Crystal record: TiRuNi2Si5 (P3m1)

The starting structure is that of NiSi2 (Fm-3m), with 1/6 of the Si replaced by Ti and 1/3 of the Ni replaced by Ru in one ordered arrangement.

We optimised the atoms and lattice with plane-wave r2SCAN in VASP, keeping the symmetry. We then ran RPA@r2SCAN (VASP) on the result. For comparison we relaxed it with PBEsol (GPAW).

Computing times, on virtual CPUs of a shared AMD EPYC server
Method | k-points | One run
r2SCAN (VASP) | 9×9×3 | not given
PBEsol (GPAW) | 9×9×3 | 2.3 min on 4 CPUs
r2SCAN-L (VASP) | 9×9×3 | not given
MS2 (VASP) | 9×9×3 | not given
RPA@r2SCAN (VASP) | n/a | not given
One run is the wall time to compute the 9-atom cell from scratch, at fixed geometry with those k-points, plus any analysis of its bands, orbitals and charges, which differs between methods. The RPA's time for a cell covers about twenty starts of its program, on the primitive cell and several k-meshes, which count as one run.

A machine-learned potential finds that this structure, once disturbed, distorts and gains at least 9 meV per atom. The properties listed below are for a state with no moment on Ni. The RPA's numerical error is about 5 meV per atom in a crystal with a clear gap and 15 in one without, or at times three times that, so it doesn't resolve smaller differences. Its formation energies count from magnetic elements whose own energies can be 0.1 to 0.2 eV per atom off. Optical values are for the mean permittivity over polarisations, from direct transitions, broadened by 0.1 eV or more, and lack excitons, local fields and phonons. They have a k-mesh of their own (12×12×4), which can leave them a few per cent off. Free electrons have Gaussian fillings of 0.2 eV here, and an assumed damping of 0.1 eV. In tests on known metals, the reflectance of orange or red light was typically 5 points off, but up to 30 in coloured ones such as copper and gold.

The crystal is trigonal (P3m1). Its primitive cell in POSCAR format:
TiRuNi2Si5
1.0
3.824 0 0
-1.912 3.3117 0
0 0 9.981
Si Ti Ni Ru
5 1 2 1
Direct
0.6667 0.3333 0.9142
0 0 0.7692
0.3333 0.6667 0.5656
0.6667 0.3333 0.4166
0.3333 0.6667 0.0831
0 0 0.2499
0 0 0.0017
0.3333 0.6667 0.3339
0.6667 0.3333 0.6657

Formation energy (eV/atom): r2SCAN gives −0.440, PBEsol gives −0.491, RPA@r2SCAN gives −0.330
Volume per atom (Å³): r2SCAN gives 14.04, PBEsol gives 14.02
Reflectance at 589 nm (%): r2SCAN gives 50.5, PBEsol gives 53.2
Refractive index at 589 nm: r2SCAN gives 3.98, PBEsol gives 3.72

It has no band gap in r2SCAN.

At 0 K, the machine-learned potential PET-OMat-S finds it unstable, with imaginary vibration in a supercell of 36 atoms (down to 118i cm⁻¹).